Relaxed structures: La2VNiO6

In La2VNiO6, every La atom was replaced by Y or Lu. Each began in the structure of La2VNiO6, and the atoms and the lattice relaxed within its symmetry.

Y2VNiO6 (R-3), spin-polarized, relaxed in PBEsol (VASP) (doubtful):
{"group": "R-3", "cell": {"a": 5.437, "c": 12.649}, "sites": [["Ni", "3a", 0, 0, 0], ["O", "18f", 0.02, 0.4139, 0.252], ["V", "3b", 0, 0, 0.5], ["Y", "6c", 0, 0, 0.2556]]}

Lu2VNiO6 (R-3), spin-polarized, relaxed in PBEsol (VASP) (doubtful):
{"group": "R-3", "cell": {"a": 5.402, "c": 12.798}, "sites": [["Lu", "6c", 0, 0, 0.2668], ["Ni", "3a", 0, 0, 0], ["O", "18f", 0.0253, 0.4101, 0.2536], ["V", "3b", 0, 0, 0.5]]}

Lu2VNiO6 (R-3), held on the lattice of La2VNiO6, spin-polarized, relaxed in r2SCAN (VASP):
{"group": "R-3", "cell": {"a": 5.57, "c": 13.165}, "sites": [["Lu", "6c", 0, 0, 0.2753], ["Ni", "3a", 0, 0, 0], ["O", "18f", 0.0286, 0.4076, 0.2538], ["V", "3b", 0, 0, 0.5]]}

Lu2VNiO6 (R-3), held on the lattice of La2VNiO6, spin-polarized, relaxed in PBEsol (VASP) (doubtful):
{"group": "R-3", "cell": {"a": 5.53, "c": 13.044}, "sites": [["Lu", "6c", 0, 0, 0.2734], ["Ni", "3a", 0, 0, 0], ["O", "18f", 0.0336, 0.4098, 0.2544], ["V", "3b", 0, 0, 0.5]]}
